Relaxed structures: Sc2AuAl3

One point defect at a time was put into Sc2AuAl3: Al-on-Sc antisite; Au-on-Sc antisite; C interstitial. The perfect cell has 24 atoms. Its lattice was held, and the atoms relaxed.

A neutral Al-on-Sc antisite in Sc2AuAl3 (R-3m), 24-atom cell, relaxed in r2SCAN:
{"group": "R3m", "cell": {"a": 10.736, "c": 12.891}, "sites": [["Al", "3a", 0, 0, 0.6231], ["Al", "9b", 0.0831, 0.1663, 0.1657], ["Al", "9b", 0.169, 0.0845, 0.8359], ["Al", "18c", 0.0817, 0.414, 0.1659], ["Au", "3a", 0, 0, 0.9992], ["Au", "9b", 0.0033, 0.5017, 0.0003], ["Sc", "3a", 0, 0, 0.3834], ["Sc", "9b", 0.0003, 0.5001, 0.6237], ["Sc", "9b", 0.0106, 0.5053, 0.3741]]}

A neutral Al-on-Sc antisite in Sc2AuAl3 (R-3m), 24-atom cell, relaxed in PBEsol:
{"group": "R3m", "cell": {"a": 10.692, "c": 12.821}, "sites": [["Al", "3a", 0, 0, 0.6239], ["Al", "9b", 0.0831, 0.1662, 0.1661], ["Al", "9b", 0.169, 0.0845, 0.8364], ["Al", "18c", 0.0814, 0.4137, 0.1654], ["Au", "3a", 0, 0, 0.9996], ["Au", "9b", 0.0019, 0.5009, 0.0001], ["Sc", "3a", 0, 0, 0.383], ["Sc", "9b", 0.0003, 0.5001, 0.624], ["Sc", "9b", 0.0106, 0.5053, 0.3738]]}

A neutral Au-on-Sc antisite in Sc2AuAl3 (R-3m), 24-atom cell, relaxed in r2SCAN:
{"group": "R3m", "cell": {"a": 10.736, "c": 12.891}, "sites": [["Al", "9b", 0.0827, 0.1653, 0.1629], ["Al", "9b", 0.17, 0.085, 0.8347], ["Al", "18c", 0.0803, 0.4118, 0.1657], ["Au", "3a", 0, 0, 0.6449], ["Au", "3a", 0, 0, 0.9972], ["Au", "9b", 0.0115, 0.5057, 0.9989], ["Sc", "3a", 0, 0, 0.3891], ["Sc", "9b", 0.0014, 0.5007, 0.6227], ["Sc", "9b", 0.0142, 0.5071, 0.3724]]}

A neutral Au-on-Sc antisite in Sc2AuAl3 (R-3m), 24-atom cell, relaxed in PBEsol:
{"group": "R3m", "cell": {"a": 10.692, "c": 12.821}, "sites": [["Al", "9b", 0.0827, 0.1655, 0.1635], ["Al", "9b", 0.1697, 0.0849, 0.8347], ["Al", "18c", 0.0807, 0.4124, 0.1661], ["Au", "3a", 0, 0, 0.6383], ["Au", "3a", 0, 0, 0.9976], ["Au", "9b", 0.0104, 0.5052, 0.9995], ["Sc", "3a", 0, 0, 0.3871], ["Sc", "9b", 0.0017, 0.5008, 0.6231], ["Sc", "9b", 0.0144, 0.5072, 0.3725]]}

A neutral C interstitial in Sc2AuAl3 (R-3m), 24-atom cell, relaxed in r2SCAN:
25
Lattice="-5.368 3.0992 -4.297 5.368 3.0992 -4.297 0 -6.1984 -4.297" pbc="T T T"
Au -0.049 -0.011 -12.832
Al -0.006 -1.553 -10.725
Al -1.365 0.749 -10.68
Al 1.308 0.723 -10.725
Sc -2.711 -1.573 -9.107
Sc 2.643 -1.565 -9.134
Sc -0.027 3.077 -9.107
Au -2.698 1.519 -8.58
Au 0.043 -2.98 -8.541
Au 2.569 1.394 -8.541
Sc -0.176 0.063 -7.731
Al -2.913 -0.079 -6.489
Al -1.422 2.504 -6.489
Al -1.393 -2.411 -6.394
Al 1.324 -2.368 -6.383
Al 2.679 -0.021 -6.383
Al 4.008 2.291 -6.415
Al 1.358 2.353 -6.394
Al -4.073 2.313 -6.329
C -1.247 0.681 -5.815
Sc 0.181 -0.143 -4.621
Sc -2.511 1.411 -3.941
Sc -0.075 -3.17 -3.714
Sc 2.674 1.592 -3.714
Al -0.014 1.524 -2.118

A neutral C interstitial in Sc2AuAl3 (R-3m), 24-atom cell, relaxed in PBEsol:
25
Lattice="-5.3459 3.0864 -4.2737 5.3459 3.0864 -4.2737 0 -6.1729 -4.2737" pbc="T T T"
Au -0.047 -0.012 -12.762
Al 0 -1.547 -10.665
Al 1.306 0.715 -10.665
Al -1.358 0.745 -10.622
Sc -2.701 -1.567 -9.056
Sc 2.631 -1.557 -9.079
Sc -0.027 3.064 -9.056
Au 0.033 -2.976 -8.494
Au 2.56 1.402 -8.494
Au -2.684 1.511 -8.532
Sc -0.174 0.062 -7.693
Al -2.91 -0.079 -6.46
Al -1.42 2.502 -6.46
Al -1.383 -2.388 -6.353
Al 1.32 -2.359 -6.35
Al 2.669 -0.022 -6.35
Al 1.343 2.334 -6.353
Al 3.988 2.285 -6.381
Al -4.054 2.302 -6.292
C -1.236 0.675 -5.782
Sc 0.187 -0.147 -4.589
Sc -2.495 1.402 -3.925
Sc -0.076 -3.158 -3.698
Sc 2.663 1.587 -3.698
Al -0.019 1.519 -2.108
